Monoclinic Ta2V2CrRh from first principles

Ta2V2CrRh was modelled from V4CrRh (Cmmm) by replacing 50% of the V by Ta in an ordered pattern, then rearranging the Ta and V atoms into a pattern of space group Cm.

How was it computed?
r2SCAN: meta-GGA DFT (our DFT code), gave the structure
HSE06: hybrid DFT (our DFT code), at the r2SCAN geometry
PBEsol: plane-wave DFT (our DFT code), relaxed for itself

Computing times, on virtual CPUs of a shared AMD EPYC server
Method | k-points | One run
r2SCAN (our DFT code) | 7×5×5 | 2.6 min on 1 CPU
r2SCAN (GPAW) | 7×5×5 | not given
PBEsol (our DFT code) | 7×5×5 | 1.8 min on 1 CPU
r2SCAN+rVV10 (our DFT code) | 7×5×5 | 2.1 min on 1 CPU
mBEEF (VASP) | 7×5×5 | not given
HSE06 (our DFT code) | 7×5×5 | 3 min on 8 CPUs
One run is the wall time to compute the 12-atom cell from scratch, at fixed geometry with those k-points, plus any analysis of its bands, orbitals and charges, which differs between methods.

The properties listed below are for a state with no moment on Cr. HSE06 tends to make a metal's bands too wide and its moments too large, so a GGA is often nearer to measurement. The density of states is a broadened average over interpolated bands, and can be 20% or more from the value at the Fermi level itself.

Where are the atoms?
{"space_group": "Cm (No. 8)", "abc_angstrom": [8.647, 8.666, 5.165], "angles": [90, 114.8, 90], "sites": [["Ta", "4b", 0.0785, 0.2467, 0.3119], ["V", "4b", 0.4133, 0.2464, 0.6546], ["Ta", "2a", 0.6631, 0, 0.6711], ["V", "2a", 0.1709, 0, 0.6667], ["V", "2a", 0.3274, 0, 0.324], ["Ta", "2a", 0.8331, 0, 0.318], ["Cr", "4b", 0.2442, 0.2428, 0.976], ["Rh", "2a", 0.489, 0, 0.9871], ["Rh", "2a", 0.0021, 0, 0.9782]]}

What does the calculation predict?
Formation energy (eV/atom): r2SCAN gives −0.137, PBEsol gives −0.149
Volume per atom (Å³): r2SCAN gives 14.64, PBEsol gives 14.37
Density of states within 0.4 eV of E_F (states/eV per atom): r2SCAN gives 0.69, HSE06 gives 0.44, PBEsol gives 0.77

It has no band gap in r2SCAN. It has none in HSE06 either.

What is known of its stability?
At 0 K, the machine-learned potential PET-OMat-S finds no imaginary vibration in a supercell of 24 atoms. In r2SCAN another ordering, of space group Pm, lies 14 meV/atom lower.